Ag6SbPTe6 (R3m)

This crystal was built from Ag3AsS3 (R3c) by replacing 50% of the As by P in an ordered pattern, then replacing As by Sb, then replacing S by Te.

How was it computed?
We optimised the atoms and lattice with plane-wave r2SCAN in VASP, keeping the symmetry. We then ran the hybrid PBE0@PBE (GPAW) on the result. For comparison we relaxed it with PBEsol (VASP).

Computing times, on virtual CPUs of a shared Intel Xeon server
Method | k-points | One run
r2SCAN (VASP) | 4×4×4 | not given
r2SCAN (GPAW) | 4×4×4 | 13 min on 8 CPUs
PBEsol (VASP) | 4×4×4 | not given
MS2 (VASP) | 4×4×4 | not given
PBE0@PBE (GPAW) | 2×2×2 | 2.1 min on 4 CPUs
One run is the wall time to compute the 14-atom cell from scratch, at fixed geometry with those k-points, plus any analysis of its bands, orbitals and charges, which differs between methods.

An atom moved by 0.8 Å as the cell relaxed, so its bonds may not be those that it was built with. Spin-orbit coupling is left out of the properties listed below, though the crystal holds Sb and Te. The formation energy's elemental references include orthorhombic P.

Where are the atoms?
The crystal is trigonal (R3m). Its primitive cell in extended XYZ format, in Å:
14
Lattice="6.1354 3.5423 3.0882 -6.1354 3.5423 3.0882 0 -7.0846 3.0882" pbc="T T T"
Te 1.96 -1.131 4.543
Te -1.96 -1.131 4.543
Te 3.996 2.307 2.912
Te 0 2.263 4.543
Te -3.996 2.307 2.912
Te 0 -4.614 2.912
P 0 0 3.396
Sb 0 0 7.692
Ag -1.456 -3.817 5.331
Ag 2.577 3.169 5.331
Ag -2.577 3.169 5.331
Ag 1.456 -3.817 5.331
Ag 4.033 0.647 5.331
Ag -4.033 0.647 5.331

What does the calculation predict?
Property | r2SCAN | PBE0@PBE | PBEsol
Band gap (eV) | 0.57 | 1.61 | 0.08
Formation energy (eV/atom) | −0.045 | n/a | 0.025
Volume per atom (Å³) | 28.76 | n/a | 26.93
Harmonic-mean hole mass (m_e) | 0.32 | n/a | n/a

In r2SCAN the gap is indirect; the valence edge is mainly Te p and Ag d.

What is known of its stability?
At 0 K, the machine-learned potential MACE-MPA-0 finds no imaginary vibration at the zone centre.